Cd2Hg2Zn4Se7S (Pm)

Cd2Hg2Zn4Se7S was modelled from CdHgZn2S4 (R3m; itself made from HgZnS2 by substitution) by replacing 87.5% of the S by Se in an ordered pattern.

VASP relaxed the cell in PBEsol, with PBE PAW potentials (S, Zn, Se, Cd, Hg), a 450 eV cutoff, Gaussian smearing of 0.02 eV. That geometry also served for the hybrid HSE06 (VASP).

Computing times, on virtual CPUs of a shared Intel Xeon server
Method | k-points | One run
PBEsol (VASP) | 7×4×2 | 3.2 min on 8 CPUs
r2SCAN (VASP) | 7×4×2 | 7.7 min on 12 CPUs
ωB97X (VASP) | 4×2×1 | 5.4 min on 12 CPUs
HSE06 (VASP) | 4×2×1 | 4.6 min on 12 CPUs
One run is the wall time to compute the 16-atom cell from scratch, at fixed geometry with those k-points, plus any analysis of its bands, orbitals and charges, which differs between methods.

Spin-orbit coupling is left out of the properties listed below, though the crystal holds Hg. The formation energy's elemental references include the S8 molecule.

Monoclinic, Pm (No. 6), with a = 7.141 Å, b = 4.123 Å, c = 13.775 Å, β = 100.0°
Se 1a (0.938, 0, 0.8090), 1b (0.435, 1/2, 0.8068), 1a (0.691, 0, 0.0710), 1b (0.935, 1/2, 0.3009), 1a (0.431, 0, 0.3002), 1a (0.191, 0, 0.5739), 1b (0.692, 1/2, 0.5749)
S 1b (0.190, 1/2, 0.0718)
Zn 1a (0.749, 0, 0.2499), 1b (0.248, 1/2, 0.2431), 1a (0.251, 0, 0.7526), 1b (0.753, 1/2, 0.7546)
Cd 1a (0.010, 0, 0.0031), 1b (0.491, 1/2, 0.0002)
Hg 1b (0.998, 1/2, 0.4940), 1a (0.498, 0, 0.4939)

Band gap (eV): PBEsol gives 0.09, HSE06 gives 1.16
Formation energy (eV/atom): PBEsol gives −0.508
Volume per atom (Å³): PBEsol gives 24.96

The PBEsol gap is so narrow that the bands may be crossed or inverted. ωB97X typically makes a semiconductor's gap 4.2 eV too wide. The hybrid ωB97X in the program VASP disagrees on the band gap, giving 5.32 eV.

At 0 K, the machine-learned potential PET-OMAD-S finds no imaginary vibration in a supercell of 32 atoms. Its PBEsol energy of mixing from CdHgZn2S4 and CdHgZn2Se4 in the R3m structure is −4 meV/atom.